Relaxed structures: Sc4ZrS

Hydrostatic pressure was applied to Sc4ZrS. The atoms and the lattice relaxed at each pressure.

Sc4ZrS (C2/c), relaxed in BEEF-vdW (VASP):
{"group": "C2/c", "cell": {"a": 15.246, "b": 5.897, "c": 6.33, "beta": 105.13}, "sites": [["S", "4c", 0.25, 0.25, 0], ["Sc", "8f", 0.0894, 0.0956, 0.9536], ["Sc", "8f", 0.1842, 0.4069, 0.628], ["Zr", "4e", 0, 0.4121, 0.25]]}

Sc4ZrS (C2/c), at 0.5 GPa, relaxed in r2SCAN (VASP):
{"group": "C2/c", "cell": {"a": 15.195, "b": 5.913, "c": 6.353, "beta": 105.47}, "sites": [["S", "4c", 0.25, 0.25, 0], ["Sc", "8f", 0.0898, 0.0955, 0.9529], ["Sc", "8f", 0.186, 0.4091, 0.6306], ["Zr", "4e", 0, 0.4102, 0.25]]}

Sc4ZrS (C2/c), at 0.5 GPa, relaxed in PBEsol (VASP):
{"group": "C2/c", "cell": {"a": 14.995, "b": 5.828, "c": 6.221, "beta": 105.18}, "sites": [["S", "4c", 0.25, 0.25, 0], ["Sc", "8f", 0.0902, 0.0967, 0.958], ["Sc", "8f", 0.1854, 0.4039, 0.6259], ["Zr", "4e", 0, 0.4158, 0.25]]}

Sc4ZrS (C2/c), at 0.5 GPa, relaxed in BEEF-vdW (VASP):
{"group": "C2/c", "cell": {"a": 15.209, "b": 5.883, "c": 6.312, "beta": 105.12}, "sites": [["S", "4c", 0.25, 0.25, 0], ["Sc", "8f", 0.0894, 0.0957, 0.954], ["Sc", "8f", 0.1843, 0.4061, 0.6273], ["Zr", "4e", 0, 0.4124, 0.25]]}

Sc4ZrS (C2/c), at 1 GPa, relaxed in r2SCAN (VASP):
{"group": "C2/c", "cell": {"a": 15.162, "b": 5.9, "c": 6.337, "beta": 105.47}, "sites": [["S", "4c", 0.25, 0.25, 0], ["Sc", "8f", 0.0898, 0.0956, 0.9534], ["Sc", "8f", 0.186, 0.4084, 0.63], ["Zr", "4e", 0, 0.4105, 0.25]]}

Sc4ZrS (C2/c), at 1 GPa, relaxed in PBEsol (VASP):
{"group": "C2/c", "cell": {"a": 14.965, "b": 5.816, "c": 6.203, "beta": 105.18}, "sites": [["S", "4c", 0.25, 0.25, 0], ["Sc", "8f", 0.0902, 0.0968, 0.9586], ["Sc", "8f", 0.1854, 0.4032, 0.6252], ["Zr", "4e", 0, 0.4162, 0.25]]}

Sc4ZrS (C2/c), at 1 GPa, relaxed in BEEF-vdW (VASP):
{"group": "C2/c", "cell": {"a": 15.173, "b": 5.87, "c": 6.294, "beta": 105.12}, "sites": [["S", "4c", 0.25, 0.25, 0], ["Sc", "8f", 0.0894, 0.0957, 0.9545], ["Sc", "8f", 0.1843, 0.4053, 0.6267], ["Zr", "4e", 0, 0.4128, 0.25]]}

Sc4ZrS (C2/c), at 2 GPa, relaxed in r2SCAN (VASP):
{"group": "C2/c", "cell": {"a": 15.099, "b": 5.875, "c": 6.305, "beta": 105.47}, "sites": [["S", "4c", 0.25, 0.25, 0], ["Sc", "8f", 0.0898, 0.0958, 0.9543], ["Sc", "8f", 0.1859, 0.407, 0.6288], ["Zr", "4e", 0, 0.4111, 0.25]]}

Sc4ZrS (C2/c), at 2 GPa, relaxed in PBEsol (VASP):
{"group": "C2/c", "cell": {"a": 14.907, "b": 5.792, "c": 6.168, "beta": 105.16}, "sites": [["S", "4c", 0.25, 0.25, 0], ["Sc", "8f", 0.0902, 0.097, 0.9597], ["Sc", "8f", 0.1852, 0.4018, 0.6238], ["Zr", "4e", 0, 0.4171, 0.25]]}

Sc4ZrS (C2/c), at 2 GPa, relaxed in BEEF-vdW (VASP):
{"group": "C2/c", "cell": {"a": 15.105, "b": 5.845, "c": 6.259, "beta": 105.11}, "sites": [["S", "4c", 0.25, 0.25, 0], ["Sc", "8f", 0.0894, 0.0959, 0.9558], ["Sc", "8f", 0.1843, 0.4038, 0.6253], ["Zr", "4e", 0, 0.4137, 0.25]]}
